Relaxed structures: MgCdZn4O6

In MgCdZn4O6, one Zn atom in 12 (site 4 of 4) was replaced by Al, Ga or In. All runs used one cell of 36 atoms, in which the atoms and the lattice relaxed.

MgCdZn4O6 (P3m1), relaxed in PBE (Quantum ESPRESSO):
{"group": "P3m1", "cell": {"a": 3.324, "c": 16.28}, "sites": [["Cd", "1c", "2/3", "1/3", 0.6716], ["Mg", "1a", 0, 0, 0.8447], ["O", "1a", 0, 0, 0.2897], ["O", "1a", 0, 0, 0.61], ["O", "1a", 0, 0, 0.9669], ["O", "1c", "2/3", "1/3", 0.1288], ["O", "1c", "2/3", "1/3", 0.4506], ["O", "1c", "2/3", "1/3", 0.8092], ["Zn", "1a", 0, 0, 0.1669], ["Zn", "1a", 0, 0, 0.4885], ["Zn", "1c", "2/3", "1/3", 0.0061], ["Zn", "1c", "2/3", "1/3", 0.3278]]}

Al substituting for Zn (site 4 of 4) in MgCdZn4O6 (P3m1), 1 in 12, relaxed in PBE (Quantum ESPRESSO):
{"group": "P31m", "cell": {"a": 5.746, "c": 16.27}, "sites": [["Al", "1a", 0, 0, 0.672], ["Cd", "1a", 0, 0, 0.3254], ["Cd", "2b", "1/3", "2/3", 0.3281], ["Mg", "3c", 0, 0.3348, 0.1544], ["O", "1a", 0, 0, 0.1868], ["O", "1a", 0, 0, 0.5619], ["O", "1a", 0, 0, 0.8719], ["O", "2b", "1/3", "2/3", 0.189], ["O", "2b", "1/3", "2/3", 0.5531], ["O", "2b", "1/3", "2/3", 0.867], ["O", "3c", 0, 0.302, 0.7081], ["O", "3c", 0, 0.33, 0.3921], ["O", "3c", 0, 0.3353, 0.0307], ["Zn", "1a", 0, 0, 0.9967], ["Zn", "2b", "1/3", "2/3", 0.6732], ["Zn", "2b", "1/3", "2/3", 0.9936], ["Zn", "3c", 0, 0.3299, 0.8359], ["Zn", "3c", 0, 0.3354, 0.5106]]}

Ga substituting for Zn (site 4 of 4) in MgCdZn4O6 (P3m1), 1 in 12, relaxed in PBE (Quantum ESPRESSO):
{"group": "P31m", "cell": {"a": 5.76, "c": 16.315}, "sites": [["Cd", "1a", 0, 0, 0.6742], ["Cd", "2b", "1/3", "2/3", 0.6727], ["Ga", "1a", 0, 0, 0.328], ["Mg", "3c", 0, 0.6659, 0.8454], ["O", "1a", 0, 0, 0.1283], ["O", "1a", 0, 0, 0.4433], ["O", "1a", 0, 0, 0.8124], ["O", "2b", "1/3", "2/3", 0.1307], ["O", "2b", "1/3", "2/3", 0.448], ["O", "2b", "1/3", "2/3", 0.8113], ["O", "3c", 0, 0.6657, 0.9686], ["O", "3c", 0, 0.6687, 0.6092], ["O", "3c", 0, 0.6842, 0.29], ["Zn", "1a", 0, 0, 0.0037], ["Zn", "2b", "1/3", "2/3", 0.0052], ["Zn", "2b", "1/3", "2/3", 0.3278], ["Zn", "3c", 0, 0.662, 0.4907], ["Zn", "3c", 0, 0.6683, 0.1629]]}

In substituting for Zn (site 4 of 4) in MgCdZn4O6 (P3m1), 1 in 12, relaxed in PBE (Quantum ESPRESSO):
{"group": "P31m", "cell": {"a": 5.798, "c": 16.382}, "sites": [["Cd", "1a", 0, 0, 0.6729], ["Cd", "2b", "1/3", "2/3", 0.6748], ["In", "1a", 0, 0, 0.3259], ["Mg", "3c", 0, 0.6677, 0.8452], ["O", "1a", 0, 0, 0.1304], ["O", "1a", 0, 0, 0.4537], ["O", "1a", 0, 0, 0.811], ["O", "2b", "1/3", "2/3", 0.1259], ["O", "2b", "1/3", "2/3", 0.4501], ["O", "2b", "1/3", "2/3", 0.8125], ["O", "3c", 0, 0.6538, 0.2857], ["O", "3c", 0, 0.665, 0.6122], ["O", "3c", 0, 0.6684, 0.9677], ["Zn", "1a", 0, 0, 0.0051], ["Zn", "2b", "1/3", "2/3", 0.0021], ["Zn", "2b", "1/3", "2/3", 0.3293], ["Zn", "3c", 0, 0.6595, 0.4937], ["Zn", "3c", 0, 0.6618, 0.1601]]}
